Relaxed structures: LiMnAs

Biaxial strain was applied to LiMnAs in the (001) plane. Positive strain is tensile. The atoms and the rest of the lattice relaxed, so that the only stress is the imposed one.

LiMnAs (P4/nmm), spin-polarized, relaxed in PBEsol (GPAW):
{"group": "P4/nmm", "origin": 2, "cell": {"a": 4.072, "c": 6.067}, "sites": [["As", "2c", 0.25, 0.25, 0.7692], ["Li", "2b", 0.25, 0.75, 0.5], ["Mn", "2a", 0.25, 0.75, 0]]}

LiMnAs (P4/nmm), spin-polarized, relaxed in rSCAN (VASP):
{"group": "P4/nmm", "origin": 2, "cell": {"a": 4.209, "c": 6.114}, "sites": [["As", "2c", 0.25, 0.25, 0.7622], ["Li", "2b", 0.25, 0.75, 0.5], ["Mn", "2a", 0.25, 0.75, 0]]}

LiMnAs (P4/nmm), -0.5% biaxial strain in the (001) plane, spin-polarized, relaxed in PBEsol (GPAW):
{"group": "P4/nmm", "origin": 2, "cell": {"a": 4.051, "c": 6.087}, "sites": [["As", "2c", 0.25, 0.25, 0.7688], ["Li", "2b", 0.25, 0.75, 0.5], ["Mn", "2a", 0.25, 0.75, 0]]}

LiMnAs (P4/nmm), -0.5% biaxial strain in the (001) plane, spin-polarized, relaxed in rSCAN (VASP):
{"group": "P4/nmm", "origin": 2, "cell": {"a": 4.188, "c": 6.135}, "sites": [["As", "2c", 0.25, 0.25, 0.7619], ["Li", "2b", 0.25, 0.75, 0.5], ["Mn", "2a", 0.25, 0.75, 0]]}

LiMnAs (P4/nmm), +0.5% biaxial strain in the (001) plane, spin-polarized, relaxed in PBEsol (GPAW):
{"group": "P4/nmm", "origin": 2, "cell": {"a": 4.092, "c": 6.048}, "sites": [["As", "2c", 0.25, 0.25, 0.7696], ["Li", "2b", 0.25, 0.75, 0.5], ["Mn", "2a", 0.25, 0.75, 0]]}

LiMnAs (P4/nmm), +0.5% biaxial strain in the (001) plane, spin-polarized, relaxed in rSCAN (VASP):
{"group": "P4/nmm", "origin": 2, "cell": {"a": 4.23, "c": 6.102}, "sites": [["As", "2c", 0.25, 0.25, 0.7627], ["Li", "2b", 0.25, 0.75, 0.5], ["Mn", "2a", 0.25, 0.75, 0]]}

LiMnAs (P4/nmm), +1% biaxial strain in the (001) plane, spin-polarized, relaxed in PBEsol (GPAW):
{"group": "P4/nmm", "origin": 2, "cell": {"a": 4.113, "c": 6.027}, "sites": [["As", "2c", 0.25, 0.25, 0.7701], ["Li", "2b", 0.25, 0.75, 0.5], ["Mn", "2a", 0.25, 0.75, 0]]}

LiMnAs (P4/nmm), +1% biaxial strain in the (001) plane, spin-polarized, relaxed in rSCAN (VASP):
{"group": "P4/nmm", "origin": 2, "cell": {"a": 4.251, "c": 6.087}, "sites": [["As", "2c", 0.25, 0.25, 0.7632], ["Li", "2b", 0.25, 0.75, 0.5], ["Mn", "2a", 0.25, 0.75, 0]]}

LiMnAs (P4/nmm), +1% biaxial strain in the (001) plane, other dimensions held, spin-polarized, relaxed in PBEsol (GPAW):
{"group": "P4/nmm", "origin": 2, "cell": {"a": 4.113, "c": 6.067}, "sites": [["As", "2c", 0.25, 0.25, 0.7706], ["Li", "2b", 0.25, 0.75, 0.5], ["Mn", "2a", 0.25, 0.75, 0]]}
